Relaxed structures: ZnTa2O6

In ZnTa2O6, every Zn atom was replaced by Cd or Hg. Each began in the structure of ZnTa2O6, and the atoms and the lattice relaxed within its symmetry.

ZnTa2O6 (Imm2), relaxed in PBEsol (our DFT code):
{"group": "Imm2", "cell": {"a": 5.627, "b": 7.471, "c": 5.147}, "sites": [["O", "2a", 0, 0, 0.3782], ["O", "2b", 0, 0.5, 0.6459], ["O", "8e", 0.2274, 0.1842, 0.8177], ["Ta", "4d", 0, 0.2556, 0.5316], ["Zn", "2a", 0, 0, 0.9986]]}

ZnTa2O6 (Imm2), relaxed in LDA (Quantum ESPRESSO):
{"group": "Imm2", "cell": {"a": 5.596, "b": 7.41, "c": 5.098}, "sites": [["O", "2a", 0, 0, 0.3757], ["O", "2b", 0, 0.5, 0.6495], ["O", "8e", 0.2268, 0.1826, 0.8178], ["Ta", "4d", 0, 0.2553, 0.5315], ["Zn", "2a", 0, 0, 0.9973]]}

ZnTa2O6 (Imm2), relaxed in GAM (VASP):
{"group": "Imm2", "cell": {"a": 5.656, "b": 7.576, "c": 5.24}, "sites": [["O", "2a", 0, 0, 0.3858], ["O", "2b", 0, 0.5, 0.6404], ["O", "8e", 0.2298, 0.1872, 0.8189], ["Ta", "4d", 0, 0.2579, 0.5272], ["Zn", "2a", 0, 0, 0.0004]]}

ZnTa2O6 (Imm2), relaxed in r2SCAN+rVV10 (our DFT code):
{"group": "Imm2", "cell": {"a": 5.614, "b": 7.462, "c": 5.135}, "sites": [["O", "2a", 0, 0, 0.3791], ["O", "2b", 0, 0.5, 0.6508], ["O", "8e", 0.2281, 0.1832, 0.8167], ["Ta", "4d", 0, 0.2564, 0.5306], ["Zn", "2a", 0, 0, 0.9989]]}

ZnTa2O6 (Imm2), relaxed in AM05 (SIESTA):
{"group": "Imm2", "cell": {"a": 5.62, "b": 7.483, "c": 5.17}, "sites": [["O", "2a", 0, 0, 0.3823], ["O", "2b", 0, 0.5, 0.6454], ["O", "8e", 0.2284, 0.1847, 0.8163], ["Ta", "4d", 0, 0.2559, 0.5313], ["Zn", "2a", 0, 0, 0.0014]]}

CdTa2O6 (Imm2), relaxed in HSE06 (our DFT code):
{"group": "Imm2", "cell": {"a": 5.596, "b": 7.661, "c": 5.381}, "sites": [["Cd", "2a", 0, 0, 0.0183], ["O", "2a", 0, 0, 0.426], ["O", "2b", 0, 0.5, 0.617], ["O", "8e", 0.2361, 0.2016, 0.8075], ["Ta", "4d", 0, 0.2539, 0.5327]]}

CdTa2O6 (Imm2), relaxed in PBEsol (our DFT code):
{"group": "Imm2", "cell": {"a": 5.602, "b": 7.649, "c": 5.373}, "sites": [["Cd", "2a", 0, 0, 0.0177], ["O", "2a", 0, 0, 0.4226], ["O", "2b", 0, 0.5, 0.6205], ["O", "8e", 0.2359, 0.1998, 0.8075], ["Ta", "4d", 0, 0.2539, 0.5331]]}

CdTa2O6 (Imm2), relaxed in GAM (VASP):
{"group": "Imm2", "cell": {"a": 5.652, "b": 7.753, "c": 5.473}, "sites": [["Cd", "2a", 0, 0, 0.0192], ["O", "2a", 0, 0, 0.4348], ["O", "2b", 0, 0.5, 0.6165], ["O", "8e", 0.239, 0.2037, 0.8097], ["Ta", "4d", 0, 0.2562, 0.5238]]}

CdTa2O6 (Imm2), relaxed in r2SCAN+rVV10 (our DFT code):
{"group": "Imm2", "cell": {"a": 5.586, "b": 7.637, "c": 5.373}, "sites": [["Cd", "2a", 0, 0, 0.0188], ["O", "2a", 0, 0, 0.4249], ["O", "2b", 0, 0.5, 0.6248], ["O", "8e", 0.2371, 0.199, 0.8059], ["Ta", "4d", 0, 0.2542, 0.5323]]}

CdTa2O6 (Imm2), relaxed in AM05 (SIESTA):
{"group": "Imm2", "cell": {"a": 5.605, "b": 7.665, "c": 5.391}, "sites": [["Cd", "2a", 0, 0, 0.0199], ["O", "2a", 0, 0, 0.4266], ["O", "2b", 0, 0.5, 0.6198], ["O", "8e", 0.2371, 0.201, 0.806], ["Ta", "4d", 0, 0.254, 0.5333]]}

HgTa2O6 (Imm2), relaxed in PBEsol (our DFT code):
{"group": "Imm2", "cell": {"a": 5.624, "b": 7.713, "c": 5.401}, "sites": [["Hg", "2a", 0, 0, 0.0282], ["O", "2a", 0, 0, 0.432], ["O", "2b", 0, 0.5, 0.6131], ["O", "8e", 0.2379, 0.2042, 0.804], ["Ta", "4d", 0, 0.2549, 0.5338]]}

HgTa2O6 (Imm2), relaxed in r2SCAN (our DFT code):
{"group": "Imm2", "cell": {"a": 5.622, "b": 7.727, "c": 5.414}, "sites": [["Hg", "2a", 0, 0, 0.0292], ["O", "2a", 0, 0, 0.435], ["O", "2b", 0, 0.5, 0.6135], ["O", "8e", 0.2388, 0.2048, 0.8032], ["Ta", "4d", 0, 0.2551, 0.533]]}

HgTa2O6 (Imm2), relaxed in LDA (Quantum ESPRESSO):
{"group": "Imm2", "cell": {"a": 5.588, "b": 7.654, "c": 5.363}, "sites": [["Hg", "2a", 0, 0, 0.028], ["O", "2a", 0, 0, 0.4297], ["O", "2b", 0, 0.5, 0.616], ["O", "8e", 0.2377, 0.2027, 0.8035], ["Ta", "4d", 0, 0.2546, 0.5345]]}

HgTa2O6 (Imm2), relaxed in GAM (VASP):
{"group": "Imm2", "cell": {"a": 5.679, "b": 7.823, "c": 5.508}, "sites": [["Hg", "2a", 0, 0, 0.0293], ["O", "2a", 0, 0, 0.4471], ["O", "2b", 0, 0.5, 0.6082], ["O", "8e", 0.2415, 0.209, 0.8065], ["Ta", "4d", 0, 0.2571, 0.5231]]}

HgTa2O6 (Imm2), relaxed in r2SCAN+rVV10 (our DFT code):
{"group": "Imm2", "cell": {"a": 5.608, "b": 7.7, "c": 5.4}, "sites": [["Hg", "2a", 0, 0, 0.0293], ["O", "2a", 0, 0, 0.4343], ["O", "2b", 0, 0.5, 0.6182], ["O", "8e", 0.2393, 0.2033, 0.8023], ["Ta", "4d", 0, 0.2553, 0.533]]}

HgTa2O6 (Imm2), relaxed in AM05 (SIESTA):
{"group": "Imm2", "cell": {"a": 5.621, "b": 7.728, "c": 5.425}, "sites": [["Hg", "2a", 0, 0, 0.0286], ["O", "2a", 0, 0, 0.4369], ["O", "2b", 0, 0.5, 0.6118], ["O", "8e", 0.239, 0.2056, 0.803], ["Ta", "4d", 0, 0.2547, 0.5338]]}

CdTa2O6 (Imm2), held on the lattice of ZnTa2O6, relaxed in HSE06 (our DFT code):
{"group": "Imm2", "cell": {"a": 5.616, "b": 7.486, "c": 5.161}, "sites": [["Cd", "2a", 0, 0, 0.0149], ["O", "2a", 0, 0, 0.4241], ["O", "2b", 0, 0.5, 0.6489], ["O", "8e", 0.2396, 0.1935, 0.8019], ["Ta", "4d", 0, 0.2573, 0.5306]]}

CdTa2O6 (Imm2), held on the lattice of ZnTa2O6, relaxed in PBEsol (our DFT code):
{"group": "Imm2", "cell": {"a": 5.627, "b": 7.471, "c": 5.147}, "sites": [["Cd", "2a", 0, 0, 0.0147], ["O", "2a", 0, 0, 0.4225], ["O", "2b", 0, 0.5, 0.656], ["O", "8e", 0.2399, 0.1911, 0.8009], ["Ta", "4d", 0, 0.258, 0.53]]}

CdTa2O6 (Imm2), held on the lattice of ZnTa2O6, relaxed in GAM (VASP):
{"group": "Imm2", "cell": {"a": 5.656, "b": 7.576, "c": 5.241}, "sites": [["Cd", "2a", 0, 0, 0.0167], ["O", "2a", 0, 0, 0.4312], ["O", "2b", 0, 0.5, 0.6428], ["O", "8e", 0.2412, 0.1966, 0.8036], ["Ta", "4d", 0, 0.2583, 0.5259]]}

CdTa2O6 (Imm2), held on the lattice of ZnTa2O6, relaxed in r2SCAN+rVV10 (our DFT code):
{"group": "Imm2", "cell": {"a": 5.614, "b": 7.463, "c": 5.135}, "sites": [["Cd", "2a", 0, 0, 0.0154], ["O", "2a", 0, 0, 0.4247], ["O", "2b", 0, 0.5, 0.6598], ["O", "8e", 0.2412, 0.1906, 0.7994], ["Ta", "4d", 0, 0.2584, 0.5297]]}

CdTa2O6 (Imm2), held on the lattice of ZnTa2O6, relaxed in AM05 (SIESTA):
{"group": "Imm2", "cell": {"a": 5.62, "b": 7.483, "c": 5.17}, "sites": [["Cd", "2a", 0, 0, 0.0171], ["O", "2a", 0, 0, 0.4259], ["O", "2b", 0, 0.5, 0.6544], ["O", "8e", 0.2412, 0.192, 0.7994], ["Ta", "4d", 0, 0.2579, 0.5308]]}
